Crystal record: TiNbMn2Fe2 (Cmc21)

TiNbMn2Fe2 was derived from TiNbFe4 (P63mc; itself made from NbFe2 by substitution) by replacing 50% of the Fe by Mn in an ordered pattern.

Structure relaxed by LDA in the program VASP. Relaxed separately: the machine-learned potential PET-OMat-S.

Computing times, on virtual CPUs of a shared server
Method | k-points | One run
LDA (VASP) | 8×8×4 | not given
rSCAN (GPAW) | 8×8×4 | 20 min on 8 CPUs
PET-OMat-S | n/a | under 1 s on 1 CPU
One run is the wall time to compute the 12-atom cell from scratch, at fixed geometry with those k-points, plus any analysis of its bands, orbitals and charges, which differs between methods.

The density of states is a broadened average over interpolated bands, and can be 20% or more from the value at the Fermi level itself. The properties listed below are for a state with no moment on Fe or Mn. The formation energy's elemental references include antiferromagnetic fcc Mn.

The crystal is orthorhombic (Cmc21). Its primitive cell in POSCAR format:
TiNbMn2Fe2
1.0
4.7391 0 0
-2.3695 3.9837 0
0 0 7.5782
Ti Mn Fe Nb
2 4 4 2
Direct
0.3326 0.6652 0.0615
0.6674 0.3348 0.5615
0.0004 0.0007 0.003
0.9996 0.9993 0.503
0.8299 0.6598 0.2499
0.1701 0.3402 0.7499
0.3449 0.1756 0.2498
0.8308 0.1756 0.2498
0.6551 0.8244 0.7498
0.1692 0.8244 0.7498
0.6663 0.3325 0.936
0.3337 0.6675 0.436

Method | Formation energy (eV/atom) | Volume per atom (Å³) | Bulk modulus (GPa) | Density of states within 0.4 eV of E_F (states/eV per atom)
LDA | −0.321 | 11.92 | n/a | 1.40
PET-OMat-S | −0.226 | 12.74 | 160 | n/a

It has no band gap in LDA, and the states at the Fermi level are mainly Fe d and Mn d.

At 0 K, PET-OMat-S finds no imaginary vibration in a supercell of 48 atoms.